Crystal record: ScTiFeSi2 (C2/m)

ScTiFeSi2 was modelled from ScHfFeSi2 (C2/m) by replacing Hf by Ti.

How was it computed?
r2SCAN: meta-GGA DFT (our DFT code), gave the structure
PBEsol: plane-wave DFT (our DFT code), relaxed for itself
MACE-MPA-0: machine-learned potential, relaxed for itself

Computing times, on virtual CPUs of a shared AMD EPYC server
Method | k-points | One run
r2SCAN (our DFT code) | 8×8×4 | 77 s on 1 CPU
PBEsol (our DFT code) | 8×8×4 | 45 s on 1 CPU
LAK (VASP) | 8×8×4 | not given
MACE-MPA-0 | n/a | under 1 s on 1 CPU
One run is the wall time to compute the 10-atom cell from scratch, at fixed geometry with those k-points, plus any analysis of its bands, orbitals and charges, which differs between methods.

The properties listed below are for a state with no moment on Fe. The density of states is a broadened average over interpolated bands, and can be 20% or more from the value at the Fermi level itself.

Where are the atoms?
The crystal is monoclinic (C2/m). Its primitive cell in fractional coordinates:
a, b, c = 5.203, 5.203, 9.185 Å; α, β, γ = 115.81°, 115.81°, 42.92°
Si 0.3579 0.3579 0.4287
Si 0.6421 0.6421 0.5713
Si 0.4902 0.4902 0.1327
Si 0.5098 0.5098 0.8673
Sc 0.1881 0.1881 0.1056
Sc 0.8119 0.8119 0.8944
Fe 0.2747 0.2747 0.621
Fe 0.7253 0.7253 0.379
Ti 0.0091 0.0091 0.3356
Ti 0.9909 0.9909 0.6644

What does the calculation predict?
Formation energy (eV/atom): r2SCAN gives −0.659, PBEsol gives −0.808, MACE-MPA-0 gives −0.742
Volume per atom (Å³): r2SCAN gives 14.96, PBEsol gives 14.71, MACE-MPA-0 gives 15.05
Bulk modulus (GPa): r2SCAN gives 145, PBEsol gives 148, MACE-MPA-0 gives 126
Density of states at E_F (states/eV per atom): r2SCAN gives 0.68, PBEsol gives 0.76

It has no band gap in r2SCAN, and the states at the Fermi level are mainly Fe d, Sc d and Ti d.

What is known of its stability?
At 0 K, PBEsol finds no imaginary vibration at the zone centre.